Sr2Ag2ZrS5 (C2/m)

The starting structure is a calculated one, made by putting other elements into a structure from the Materials Project or the Crystallography Open Database and relaxing it with the learned potential PET-OMat.

How was it computed?
HSE06: hybrid DFT (VASP), gave the structure
r2SCAN: meta-GGA DFT (VASP), relaxed for itself
SevenNet-0+D3(BJ): machine-learned potential, relaxed for itself

Computing times, on virtual CPUs of a shared Intel Xeon server
Method | k-points | One run
HSE06 (VASP) | 3×3×3 | 8.9 min on 16 CPUs
r2SCAN (VASP) | 7×7×7 | 3 min on 6 CPUs
OFR2 (VASP) | 7×7×7 | 4.2 min on 2 CPUs
r2SCAN+rVV10 (VASP) | 7×7×7 | 6.3 min on 4 CPUs
SevenNet-0+D3(BJ) | n/a | under 1 s on 1 CPU
One run is the wall time to compute the 10-atom cell from scratch, at fixed geometry with those k-points, plus any analysis of its bands, orbitals and charges, which differs between methods. Semilocal runs correct the energies, forces and stresses of HSE06 (VASP) for a coarse k-mesh, and a single run's time leaves them out.

The formation energy's elemental references include the S8 molecule. The HSE06 k-mesh is coarse, which can put its gap about 0.1 eV off.

Where are the atoms?
The crystal is monoclinic, C2/m (No. 12), with a = 13.105 Å, b = 3.891 Å, c = 10.278 Å, β = 120.6°. Its sites are S 2d (0, 1/2, 1/2), 4i (0.1728, 0, 0.2694), 4i (0.3945, 0, 0.0568); Sr 4i (0.1555, 0, 0.7417); Zr 2a (0, 0, 0); Ag 4i (0.3552, 0, 0.5905).

What does the calculation predict?
Band gap (eV): HSE06 gives 1.23, r2SCAN gives 0.60
Formation energy (eV/atom): HSE06 gives −1.478, r2SCAN gives −1.571, SevenNet-0+D3(BJ) gives −1.459
Volume per atom (Å³): HSE06 gives 22.56, r2SCAN gives 22.55, SevenNet-0+D3(BJ) gives 21.85
Bulk modulus (GPa): SevenNet-0+D3(BJ) gives 64
Harmonic-mean electron mass (m_e): r2SCAN gives 0.501
Harmonic-mean hole mass (m_e): r2SCAN gives 0.55

In HSE06 the gap is indirect; the valence edge is mainly S p and Ag d. PBEsol in the program VASP disagrees on the band gap, giving 0.17 eV.

What is known of its stability?
At 0 K, SevenNet-0+D3(BJ) finds a vibration that is very soft or unstable.